Relaxed structures: Rb2MnSe2

In Rb2MnSe2, one Mn atom in 6 was replaced by Fe, Co or Cu. All runs used one cell of 30 atoms, in which the atoms and the lattice relaxed.

Rb2MnSe2 (Ibam), spin-polarized, not the ground state, relaxed in r2SCAN:
{"group": "Ibam", "cell": {"a": 7.304, "b": 13.801, "c": 6.657}, "sites": [["Mn", "4a", 0, 0, 0.25], ["Rb", "8j", 0.1654, 0.3533, 0], ["Se", "8j", 0.1878, 0.1016, 0]]}

Rb2MnSe2 (Ibam), spin-polarized, not the ground state, relaxed in PBEsol:
{"group": "Ibam", "cell": {"a": 7.196, "b": 13.638, "c": 6.552}, "sites": [["Mn", "4b", 0, 0.5, 0.25], ["Rb", "8j", 0.1679, 0.1461, 0.5], ["Se", "8j", 0.1868, 0.3985, 0.5]]}

Rb2MnSe2 (Ibam), spin-polarized, not the ground state, relaxed in r2SCAN+rVV10:
{"group": "Ibam", "cell": {"a": 7.228, "b": 13.693, "c": 6.603}, "sites": [["Mn", "4b", 0, 0.5, 0.25], ["Rb", "8j", 0.1647, 0.1469, 0.5], ["Se", "8j", 0.1893, 0.3975, 0.5]]}

Fe substituting for Mn in Rb2MnSe2 (Ibam), 1 in 6, spin-polarized, not the ground state, relaxed in r2SCAN:
{"group": "C2", "cell": {"a": 9.852, "b": 13.8, "c": 15.105, "beta": 103.21}, "sites": [["Fe", "2b", 0, 0.2497, 0.5], ["Mn", "2a", 0, 0.75, 0], ["Mn", "4c", 0.1628, 0.25, 0.3362], ["Mn", "4c", 0.1686, 0.7502, 0.8326], ["Rb", "4c", 0.026, 0.1035, 0.14], ["Rb", "4c", 0.0293, 0.8962, 0.6376], ["Rb", "4c", 0.1381, 0.6033, 0.1954], ["Rb", "4c", 0.1419, 0.3966, 0.6945], ["Rb", "4c", 0.1926, 0.6035, 0.4711], ["Rb", "4c", 0.1937, 0.3969, 0.9721], ["Se", "4c", 0.0405, 0.8518, 0.1463], ["Se", "4c", 0.044, 0.1479, 0.6418], ["Se", "4c", 0.1225, 0.3514, 0.1888], ["Se", "4c", 0.1271, 0.649, 0.6862], ["Se", "4c", 0.2037, 0.3515, 0.4817], ["Se", "4c", 0.2092, 0.6485, 0.9792]]}

Fe substituting for Mn in Rb2MnSe2 (Ibam), 1 in 6, spin-polarized, not the ground state, relaxed in PBEsol:
{"group": "C2", "cell": {"a": 9.696, "b": 13.639, "c": 14.835, "beta": 102.86}, "sites": [["Fe", "2b", 0, 0.2494, 0.5], ["Mn", "2a", 0, 0.7503, 0], ["Mn", "4c", 0.1599, 0.2498, 0.3383], ["Mn", "4c", 0.1701, 0.7503, 0.8321], ["Rb", "4c", 0.0266, 0.1047, 0.1414], ["Rb", "4c", 0.0336, 0.8954, 0.6384], ["Rb", "4c", 0.1343, 0.6041, 0.1944], ["Rb", "4c", 0.1429, 0.3964, 0.6955], ["Rb", "4c", 0.1919, 0.6027, 0.4716], ["Rb", "4c", 0.1956, 0.3966, 0.9735], ["Se", "4c", 0.0384, 0.8521, 0.1459], ["Se", "4c", 0.0475, 0.1482, 0.641], ["Se", "4c", 0.1224, 0.3516, 0.1908], ["Se", "4c", 0.1307, 0.6489, 0.6863], ["Se", "4c", 0.2039, 0.3502, 0.4842], ["Se", "4c", 0.209, 0.6489, 0.9788]]}

Fe substituting for Mn in Rb2MnSe2 (Ibam), 1 in 6, spin-polarized, not the ground state, relaxed in r2SCAN+rVV10:
{"group": "C2", "cell": {"a": 9.76, "b": 13.691, "c": 14.974, "beta": 103.32}, "sites": [["Fe", "2b", 0, 0.2497, 0.5], ["Mn", "2a", 0, 0.75, 0], ["Mn", "4c", 0.1625, 0.25, 0.3365], ["Mn", "4c", 0.1687, 0.7502, 0.8326], ["Rb", "4c", 0.0254, 0.1034, 0.1399], ["Rb", "4c", 0.0289, 0.8963, 0.6372], ["Rb", "4c", 0.1386, 0.6032, 0.1957], ["Rb", "4c", 0.1427, 0.3969, 0.6951], ["Rb", "4c", 0.1917, 0.6031, 0.4708], ["Rb", "4c", 0.1932, 0.3971, 0.972], ["Se", "4c", 0.0414, 0.8527, 0.1468], ["Se", "4c", 0.0456, 0.1471, 0.6423], ["Se", "4c", 0.1215, 0.3523, 0.1886], ["Se", "4c", 0.1265, 0.6481, 0.6857], ["Se", "4c", 0.205, 0.3522, 0.4826], ["Se", "4c", 0.2103, 0.6476, 0.9797]]}

Co substituting for Mn in Rb2MnSe2 (Ibam), 1 in 6, spin-polarized, not the ground state, relaxed in r2SCAN:
{"group": "C2", "cell": {"a": 9.845, "b": 13.79, "c": 15.116, "beta": 103.45}, "sites": [["Co", "2b", 0, 0.2492, 0.5], ["Mn", "2a", 0, 0.7506, 0], ["Mn", "4c", 0.1647, 0.2497, 0.3354], ["Mn", "4c", 0.1676, 0.7504, 0.8329], ["Rb", "4c", 0.0268, 0.1037, 0.1401], ["Rb", "4c", 0.0281, 0.8958, 0.6372], ["Rb", "4c", 0.1394, 0.3963, 0.6934], ["Rb", "4c", 0.1399, 0.6041, 0.1959], ["Rb", "4c", 0.1932, 0.3975, 0.9717], ["Rb", "4c", 0.1944, 0.6025, 0.4719], ["Se", "4c", 0.0416, 0.8522, 0.1465], ["Se", "4c", 0.0418, 0.1489, 0.6405], ["Se", "4c", 0.1242, 0.3522, 0.1889], ["Se", "4c", 0.1258, 0.6485, 0.6868], ["Se", "4c", 0.202, 0.3493, 0.4815], ["Se", "4c", 0.2095, 0.649, 0.9796]]}

Co substituting for Mn in Rb2MnSe2 (Ibam), 1 in 6, spin-polarized, not the ground state, relaxed in PBEsol:
{"group": "C2", "cell": {"a": 9.692, "b": 13.623, "c": 14.881, "beta": 103.45}, "sites": [["Co", "2b", 0, 0.2492, 0.5], ["Mn", "2a", 0, 0.7507, 0], ["Mn", "4c", 0.1647, 0.2496, 0.3358], ["Mn", "4c", 0.1675, 0.7504, 0.8326], ["Rb", "4c", 0.0289, 0.1045, 0.1408], ["Rb", "4c", 0.0304, 0.8954, 0.6388], ["Rb", "4c", 0.1376, 0.3961, 0.6925], ["Rb", "4c", 0.1379, 0.6046, 0.1948], ["Rb", "4c", 0.1947, 0.3969, 0.9726], ["Rb", "4c", 0.1968, 0.6024, 0.4727], ["Se", "4c", 0.0404, 0.1501, 0.64], ["Se", "4c", 0.0412, 0.8521, 0.1463], ["Se", "4c", 0.1252, 0.3522, 0.1895], ["Se", "4c", 0.1257, 0.6487, 0.6867], ["Se", "4c", 0.2014, 0.3477, 0.4812], ["Se", "4c", 0.2087, 0.6492, 0.9791]]}

Co substituting for Mn in Rb2MnSe2 (Ibam), 1 in 6, spin-polarized, not the ground state, relaxed in r2SCAN+rVV10:
{"group": "C2", "cell": {"a": 9.753, "b": 13.683, "c": 14.988, "beta": 103.59}, "sites": [["Co", "2b", 0, 0.2492, 0.5], ["Mn", "2a", 0, 0.7506, 0], ["Mn", "4c", 0.1647, 0.2497, 0.3355], ["Mn", "4c", 0.1675, 0.7504, 0.8329], ["Rb", "4c", 0.0263, 0.1036, 0.1401], ["Rb", "4c", 0.0276, 0.896, 0.6368], ["Rb", "4c", 0.1399, 0.3965, 0.6939], ["Rb", "4c", 0.1407, 0.604, 0.1962], ["Rb", "4c", 0.1927, 0.3977, 0.9715], ["Rb", "4c", 0.1937, 0.6022, 0.4717], ["Se", "4c", 0.0427, 0.8531, 0.147], ["Se", "4c", 0.0428, 0.148, 0.641], ["Se", "4c", 0.1233, 0.3531, 0.1885], ["Se", "4c", 0.1248, 0.6476, 0.6863], ["Se", "4c", 0.2031, 0.3501, 0.4822], ["Se", "4c", 0.2106, 0.6482, 0.9801]]}

Cu substituting for Mn in Rb2MnSe2 (Ibam), 1 in 6, spin-polarized, not the ground state, relaxed in r2SCAN:
{"group": "C2", "cell": {"a": 9.796, "b": 13.809, "c": 15.01, "beta": 102.73}, "sites": [["Cu", "2b", 0, 0.2497, 0.5], ["Mn", "2a", 0, 0.7496, 0], ["Mn", "4c", 0.1579, 0.25, 0.3402], ["Mn", "4c", 0.1705, 0.7502, 0.8315], ["Rb", "4c", 0.0252, 0.103, 0.1409], ["Rb", "4c", 0.0296, 0.8964, 0.637], ["Rb", "4c", 0.1369, 0.6029, 0.1959], ["Rb", "4c", 0.141, 0.3957, 0.6906], ["Rb", "4c", 0.1935, 0.3964, 0.9715], ["Rb", "4c", 0.1958, 0.6054, 0.4708], ["Se", "4c", 0.0397, 0.8512, 0.1467], ["Se", "4c", 0.0456, 0.1485, 0.6425], ["Se", "4c", 0.121, 0.3509, 0.1909], ["Se", "4c", 0.1317, 0.6496, 0.6853], ["Se", "4c", 0.2018, 0.3518, 0.481], ["Se", "4c", 0.2096, 0.6481, 0.9785]]}

Cu substituting for Mn in Rb2MnSe2 (Ibam), 1 in 6, spin-polarized, not the ground state, relaxed in PBEsol:
{"group": "C2", "cell": {"a": 9.656, "b": 13.636, "c": 14.765, "beta": 102.66}, "sites": [["Cu", "2b", 0, 0.2499, 0.5], ["Mn", "2a", 0, 0.7493, 0], ["Mn", "4c", 0.1579, 0.2502, 0.3401], ["Mn", "4c", 0.1703, 0.7501, 0.8316], ["Rb", "4c", 0.0272, 0.1032, 0.1417], ["Rb", "4c", 0.0304, 0.896, 0.6374], ["Rb", "4c", 0.1362, 0.6033, 0.1958], ["Rb", "4c", 0.1386, 0.3954, 0.6885], ["Rb", "4c", 0.1947, 0.3957, 0.9717], ["Rb", "4c", 0.1989, 0.6063, 0.4717], ["Se", "4c", 0.0391, 0.8506, 0.1461], ["Se", "4c", 0.0434, 0.149, 0.6432], ["Se", "4c", 0.1224, 0.3502, 0.1908], ["Se", "4c", 0.1321, 0.65, 0.6863], ["Se", "4c", 0.2037, 0.3519, 0.4793], ["Se", "4c", 0.2087, 0.6483, 0.9782]]}

Cu substituting for Mn in Rb2MnSe2 (Ibam), 1 in 6, spin-polarized, not the ground state, relaxed in r2SCAN+rVV10:
{"group": "C2", "cell": {"a": 9.703, "b": 13.702, "c": 14.89, "beta": 102.89}, "sites": [["Cu", "2b", 0, 0.2497, 0.5], ["Mn", "2a", 0, 0.7495, 0], ["Mn", "4c", 0.158, 0.2501, 0.3403], ["Mn", "4c", 0.1703, 0.7502, 0.8314], ["Rb", "4c", 0.0246, 0.1028, 0.1407], ["Rb", "4c", 0.0286, 0.8967, 0.6366], ["Rb", "4c", 0.1375, 0.6026, 0.1961], ["Rb", "4c", 0.1417, 0.396, 0.6913], ["Rb", "4c", 0.1929, 0.3966, 0.9715], ["Rb", "4c", 0.1949, 0.6052, 0.4703], ["Se", "4c", 0.041, 0.852, 0.1472], ["Se", "4c", 0.0466, 0.1478, 0.643], ["Se", "4c", 0.1202, 0.3517, 0.1904], ["Se", "4c", 0.1306, 0.6487, 0.6847], ["Se", "4c", 0.2023, 0.3528, 0.4815], ["Se", "4c", 0.2106, 0.6472, 0.9788]]}
